Relaxed structures: MgCl2

In MgCl2, a fraction x of the Mg atoms was replaced by Cd. Every composition used one cell of 9 atoms with 3 of these sites, and the atoms and the lattice relaxed.

MgCl2 (P-3m1), relaxed in PBEsol+D3(BJ) (VASP):
{"group": "P-3m1", "cell": {"a": 3.574, "c": 5.666}, "sites": [["Cl", "2d", "1/3", "2/3", 0.7577], ["Mg", "1a", 0, 0, 0]]}

MgCl2 (P-3m1), relaxed in r2SCAN+rVV10 (VASP):
{"group": "P-3m1", "cell": {"a": 3.611, "c": 5.8}, "sites": [["Cl", "2d", "1/3", "2/3", 0.2358], ["Mg", "1a", 0, 0, 0]]}

MgCl2 (P-3m1), relaxed in vdW-DF-C09 (SIESTA):
{"group": "P-3m1", "cell": {"a": 3.633, "c": 5.75}, "sites": [["Cl", "2d", "1/3", "2/3", 0.7582], ["Mg", "1a", 0, 0, 0]]}

Mg2CdCl6 (P-31m), relaxed in PBEsol+D3(BJ) (VASP):
{"group": "P-31m", "cell": {"a": 6.312, "c": 5.686}, "sites": [["Cd", "1a", 0, 0, 0], ["Cl", "6k", 0, 0.3479, 0.2459], ["Mg", "2c", "1/3", "2/3", 0]]}

Mg2CdCl6 (P-31m), relaxed in r2SCAN+rVV10 (VASP):
{"group": "P-31m", "cell": {"a": 6.385, "c": 5.816}, "sites": [["Cd", "1a", 0, 0, 0], ["Cl", "6k", 0, 0.3487, 0.7603], ["Mg", "2c", "1/3", "2/3", 0]]}

Mg2CdCl6 (P-31m), relaxed in vdW-DF-C09 (SIESTA):
{"group": "P-31m", "cell": {"a": 6.399, "c": 5.756}, "sites": [["Cd", "1a", 0, 0, 0], ["Cl", "6k", 0, 0.3464, 0.7542], ["Mg", "2c", "1/3", "2/3", 0]]}

MgCd2Cl6 (P-31m), relaxed in vdW-DF-C09 (SIESTA):
{"group": "P-31m", "cell": {"a": 6.504, "c": 5.742}, "sites": [["Cd", "2c", "1/3", "2/3", 0], ["Cl", "6k", 0, 0.3206, 0.2502], ["Mg", "1a", 0, 0, 0]]}

CdCl2 (P-3m1), relaxed in vdW-DF-C09 (SIESTA):
{"group": "P-3m1", "cell": {"a": 3.814, "c": 5.71}, "sites": [["Cd", "1a", 0, 0, 0], ["Cl", "2d", "1/3", "2/3", 0.745]]}
